Computed properties of Fe2Ni2O (Cmmm)

Fe2Ni2O was modelled from Fe2Ni2N (Cmm2; itself made from Fe4N by substitution) by replacing N by O.

How was it computed?
We optimised the atoms and lattice with plane-wave PBEsol in GPAW, keeping the symmetry. We then ran all-electron LDA (FLEUR) on the result.

Computing times, on virtual CPUs of a shared server
Method | k-points | One run
PBEsol (GPAW) | 9×9×13 | 7.2 min on 8 CPUs
LDA (FLEUR) | 9×9×13 | not given
One run is the wall time to compute the 5-atom cell from scratch, at fixed geometry with those k-points, plus any analysis of its bands, orbitals and charges, which differs between methods.

The density of states is a broadened average over interpolated bands, and can be 20% or more from the value at the Fermi level itself. The spins were started parallel, and another order may lie lower.

Where are the atoms?
Orthorhombic, Cmmm (No. 65), with a = 6.176 Å, b = 6.593 Å, c = 2.598 Å
O 2a (0, 0, 0)
Fe 4j (0, 0.240, 1/2)
Ni 4g (0.310, 0, 0)

What does the calculation predict?
Property | Method and value
Formation energy (eV/atom) | PBEsol gives −0.247
Spin moment per atom (μB) | PBEsol gives 1.50, LDA gives 1.43
Volume per atom (Å³) | PBEsol gives 10.58
Density of states at E_F (states/eV per atom) | PBEsol gives 0.70, LDA gives 0.86

It has no band gap in PBEsol, and the states at the Fermi level are mainly Fe d and Ni d.